Crystal record: Zr2TaMoGe2 (Pmc21)

This crystal was modelled from HfMoGe (Pnma) by replacing 50% of the Mo by Ta in an ordered pattern, then replacing Hf by Zr.

How was it computed?
VASP relaxed the cell in r2SCAN, with PBE PAW potentials (Ge_d, Zr_sv, Mo_sv, Ta_pv), a 500 eV cutoff, Gaussian smearing of 0.1 eV. A copy was also relaxed with PBEsol (VASP) and the machine-learned potential PET-OMat-S.

Computing times, on virtual CPUs of a shared Intel Xeon server
Method | k-points | One run
r2SCAN (VASP) | 5×9×4 | not given
r2SCAN (GPAW) | 5×9×4 | 5.3 min on 8 CPUs
PBEsol (VASP) | 5×9×4 | not given
OFR2 (VASP) | 5×9×4 | not given
PET-OMat-S | n/a | under 1 s on 1 CPU
One run is the wall time to compute the 12-atom cell from scratch, at fixed geometry with those k-points, plus any analysis of its bands, orbitals and charges, which differs between methods.

The density of states is a broadened average over interpolated bands, and can be 20% or more from the value at the Fermi level itself.

Where are the atoms?
data_Zr2TaMoGe2
_symmetry_space_group_name_H-M 'Pmc21'
_symmetry_Int_Tables_number 26
_cell_length_a 3.603
_cell_length_b 8.483
_cell_length_c 7.046
_cell_angle_alpha 90
_cell_angle_beta 90
_cell_angle_gamma 90
loop_
_atom_site_label
_atom_site_fract_x
_atom_site_fract_y
_atom_site_fract_z
Ge1 0.5 0.1104 0.2487
Ge2 0 0.6069 0.251
Ta1 0.5 0.1922 0.874
Mo1 0 0.3089 0.1308
Zr1 0.5 0.4147 0.4503
Zr2 0 0.0824 0.5452

What does the calculation predict?
Property | Method and value
Formation energy (eV/atom) | r2SCAN gives −0.726, PBEsol gives −0.714, PET-OMat-S gives −0.641
Volume per atom (Å³) | r2SCAN gives 17.95, PBEsol gives 17.55, PET-OMat-S gives 18.13
Bulk modulus (GPa) | PET-OMat-S gives 157
Density of states within 0.4 eV of E_F (states/eV per atom) | r2SCAN gives 0.30, PBEsol gives 0.34

It has no band gap in r2SCAN, and the states at the Fermi level are mainly Zr d and Mo d.

What is known of its stability?
At 0 K, PET-OMat-S finds no imaginary vibration in a supercell of 24 atoms.